Relaxed structures: LaYCu2Si2

Films of LaYCu2Si2 with (11-20) faces were cut to different thicknesses. Each has the bulk's composition, and bare surfaces. Indices refer to the conventional cell of the ordered crystal (P-3m1). The in-plane lattice was held at the bulk's, and all atoms relaxed.

LaYCu2Si2 (P-3m1), relaxed in r2SCAN+D3(BJ)-ATM:
{"group": "P-3m1", "cell": {"a": 4.151, "c": 7.925}, "sites": [["Cu", "2d", "1/3", "2/3", 0.2712], ["La", "1a", 0, 0, 0], ["Si", "2d", "1/3", "2/3", 0.7352], ["Y", "1b", 0, 0, 0.5]]}

The (11-20) surface of LaYCu2Si2 (P-3m1), 4.1 Å film, relaxed in r2SCAN:
12
Lattice="7.9806 0 0 0 7.212 0 0 0 15.0718" pbc="T T F"
Y 3.99 3.606 6.052
Cu 4.867 0.883 6.596
Cu 3.114 6.329 6.596
Si 2.302 1.353 6.728
Si 5.679 5.859 6.728
La 0 3.606 6.957
La 0 0 8.115
Si 5.679 2.253 8.344
Si 2.302 4.959 8.344
Cu 3.114 2.723 8.475
Cu 4.867 4.489 8.475
Y 3.99 0 9.02

The (11-20) surface of LaYCu2Si2 (P-3m1), 4.1 Å film, relaxed in PBEsol:
12
Lattice="7.7766 0 0 0 7.1766 0 0 0 15.0718" pbc="T T F"
Y 3.888 3.588 6.021
Cu 4.747 0.901 6.601
Cu 3.03 6.276 6.601
Si 2.247 1.332 6.721
Si 5.53 5.845 6.721
La 0 3.588 6.927
La 0 0 8.145
Si 5.53 2.256 8.351
Si 2.247 4.92 8.351
Cu 3.03 2.688 8.471
Cu 4.747 4.489 8.471
Y 3.888 0 9.051

The (11-20) surface of LaYCu2Si2 (P-3m1), 4.1 Å film, relaxed in r2SCAN+D3(BJ)-ATM:
12
Lattice="7.9256 0 0 0 7.1904 0 0 0 15.0718" pbc="T T F"
Y 3.963 3.595 6.031
Cu 4.83 0.891 6.604
Cu 3.095 6.299 6.604
Si 2.285 1.34 6.72
Si 5.641 5.85 6.72
La 0 3.595 6.936
La 0 0 8.135
Si 5.641 2.255 8.352
Si 2.285 4.935 8.352
Cu 3.095 2.704 8.468
Cu 4.83 4.487 8.468
Y 3.963 0 9.041

The (11-20) surface of LaYCu2Si2 (P-3m1), 6.2 Å film, relaxed in r2SCAN:
18
Lattice="7.9806 0 0 0 7.212 0 0 0 17.1436" pbc="T T F"
La 0 3.606 6.431
Si 2.166 1.336 6.463
Si 5.815 5.876 6.463
Cu 5.789 1 6.693
Y 3.99 3.606 6.695
Cu 2.192 6.212 6.693
La 0 0 8.572
Y 3.99 0 8.572
Cu 2.025 2.384 8.572
Si 6.006 2.492 8.572
Si 1.974 4.72 8.572
Cu 5.956 4.828 8.572
Y 3.99 3.606 10.449
Cu 5.789 1 10.451
Cu 2.192 6.212 10.451
Si 2.166 1.336 10.681
La 0 3.606 10.713
Si 5.815 5.876 10.681

The (11-20) surface of LaYCu2Si2 (P-3m1), 6.2 Å film, relaxed in PBEsol:
18
Lattice="7.7766 0 0 0 7.1766 0 0 0 17.1436" pbc="T T F"
La 0 3.588 6.436
Si 2.141 1.286 6.473
Si 5.636 5.891 6.473
Cu 5.596 1.052 6.668
Y 3.888 3.588 6.694
Cu 2.181 6.125 6.668
La 0 0 8.572
Y 3.888 0 8.572
Cu 1.957 2.363 8.572
Si 5.877 2.474 8.572
Si 1.899 4.702 8.572
Cu 5.819 4.813 8.572
Y 3.888 3.588 10.449
Cu 5.596 1.052 10.476
Cu 2.181 6.125 10.476
Si 2.141 1.286 10.67
La 0 3.588 10.707
Si 5.636 5.891 10.67

The (11-20) surface of LaYCu2Si2 (P-3m1), 6.2 Å film, relaxed in r2SCAN+D3(BJ)-ATM:
18
Lattice="7.9256 0 0 0 7.1904 0 0 0 17.1436" pbc="T T F"
La 0 3.595 6.425
Si 2.157 1.32 6.462
Si 5.769 5.87 6.462
Cu 5.739 1.013 6.686
Y 3.963 3.595 6.688
Cu 2.186 6.177 6.686
La 0 0 8.572
Y 3.963 0 8.572
Cu 2.011 2.37 8.572
Si 5.967 2.486 8.572
Si 1.958 4.705 8.572
Cu 5.915 4.82 8.572
Cu 5.739 1.013 10.457
Y 3.963 3.595 10.456
Cu 2.186 6.177 10.457
Si 2.157 1.32 10.682
La 0 3.595 10.719
Si 5.769 5.87 10.682

The (11-20) surface of LaYCu2Si2 (P-3m1), 8.3 Å film, relaxed in r2SCAN:
24
Lattice="7.9806 0 0 0 7.212 0 0 0 19.2153" pbc="T T F"
Si 2.332 1.339 6.517
La 0 3.606 6.504
Si 5.649 5.873 6.517
Cu 4.991 0.91 6.611
Cu 2.99 6.302 6.611
Y 3.99 3.606 6.69
La 0 0 8.238
Si 6.001 2.352 8.472
Si 1.98 4.86 8.472
Cu 1.982 2.432 8.636
Cu 5.999 4.78 8.636
Y 3.99 0 8.903
Y 3.99 3.606 10.312
Cu 5.999 1.174 10.579
Cu 1.982 6.038 10.579
Si 1.98 1.254 10.743
Si 6.001 5.958 10.743
La 0 3.606 10.978
Y 3.99 0 12.526
Cu 2.99 2.696 12.604
Cu 4.991 4.516 12.604
La 0 0 12.711
Si 5.649 2.267 12.699
Si 2.332 4.945 12.699

The (11-20) surface of LaYCu2Si2 (P-3m1), 8.3 Å film, relaxed in PBEsol:
24
Lattice="7.7766 0 0 0 7.1766 0 0 0 19.2153" pbc="T T F"
Si 2.277 1.317 6.527
La 0 3.588 6.502
Si 5.499 5.86 6.527
Cu 4.867 0.928 6.629
Cu 2.909 6.249 6.629
Y 3.888 3.588 6.708
La 0 0 8.25
Si 5.87 2.344 8.483
Si 1.907 4.833 8.483
Cu 1.898 2.416 8.634
Cu 5.878 4.761 8.634
Y 3.888 0 8.92
Y 3.888 3.588 10.296
Cu 5.878 1.173 10.581
Cu 1.898 6.004 10.581
Si 1.907 1.244 10.733
Si 5.87 5.932 10.733
La 0 3.588 10.965
Y 3.888 0 12.507
Cu 2.909 2.66 12.587
Cu 4.867 4.516 12.587
La 0 0 12.714
Si 5.499 2.271 12.688
Si 2.277 4.905 12.688

The (11-20) surface of LaYCu2Si2 (P-3m1), 8.3 Å film, relaxed in r2SCAN+D3(BJ)-ATM:
24
Lattice="7.9256 0 0 0 7.1904 0 0 0 19.2153" pbc="T T F"
Si 2.314 1.33 6.516
La 0 3.595 6.497
Si 5.612 5.861 6.516
Cu 4.962 0.915 6.619
Cu 2.963 6.275 6.619
Y 3.963 3.595 6.693
La 0 0 8.243
Si 5.964 2.349 8.476
Si 1.961 4.841 8.476
Cu 1.963 2.422 8.636
Cu 5.962 4.769 8.636
Y 3.963 0 8.906
Y 3.963 3.595 10.31
Cu 5.962 1.174 10.579
Cu 1.963 6.017 10.579
Si 1.961 1.246 10.739
Si 5.964 5.944 10.739
La 0 3.595 10.973
Y 3.963 0 12.522
Cu 2.963 2.68 12.596
Cu 4.962 4.51 12.596
La 0 0 12.719
Si 5.612 2.266 12.699
Si 2.314 4.925 12.699
